Crystal record: Cu4AlSn (Pmc21)

This crystal was built from Pd2Al (Pnma) by replacing Pd by Cu, then making a 1 + 1 superlattice of Al and Sn (010) planes.

How was it computed?
PBEsol: plane-wave DFT (VASP), gave the structure
PET-OMAD-S: machine-learned potential, relaxed for itself

Computing times, on virtual CPUs of a shared Intel Xeon server
Method | k-points | One run
PBEsol (VASP) | 8×6×4 | not given
r2SCAN (GPAW) | 8×6×4 | 3.5 min on 8 CPUs
MS-B86bl (VASP) | 8×6×4 | not given
PET-OMAD-S | n/a | under 1 s on 1 CPU
One run is the wall time to compute the 12-atom cell from scratch, at fixed geometry with those k-points, plus any analysis of its bands, orbitals and charges, which differs between methods.

The density of states is a broadened average over interpolated bands, and can be 20% or more from the value at the Fermi level itself.

Where are the atoms?
Orthorhombic, Pmc21 (No. 26), with a = 3.838 Å, b = 8.019 Å, c = 5.327 Å
Sn 2b (1/2, 0.161, 0.359)
Al 2a (0, 0.645, 0.148)
Cu 2b (1/2, 0.497, 0.385), 2a (0, 0.011, 0.626), 2b (1/2, 0.185, 0.862), 2a (0, 0.334, 0.119)

What is known of its stability?
At 0 K, PET-OMAD-S finds no imaginary vibration in a supercell of 48 atoms.

What does the calculation predict?
Method | Formation energy (eV/atom) | Volume per atom (Å³) | Bulk modulus (GPa) | Density of states within 0.4 eV of E_F (states/eV per atom)
PBEsol | −0.046 | 13.66 | n/a | 0.28
PET-OMAD-S | −0.054 | 13.66 | 115 | n/a

It has no band gap in PBEsol.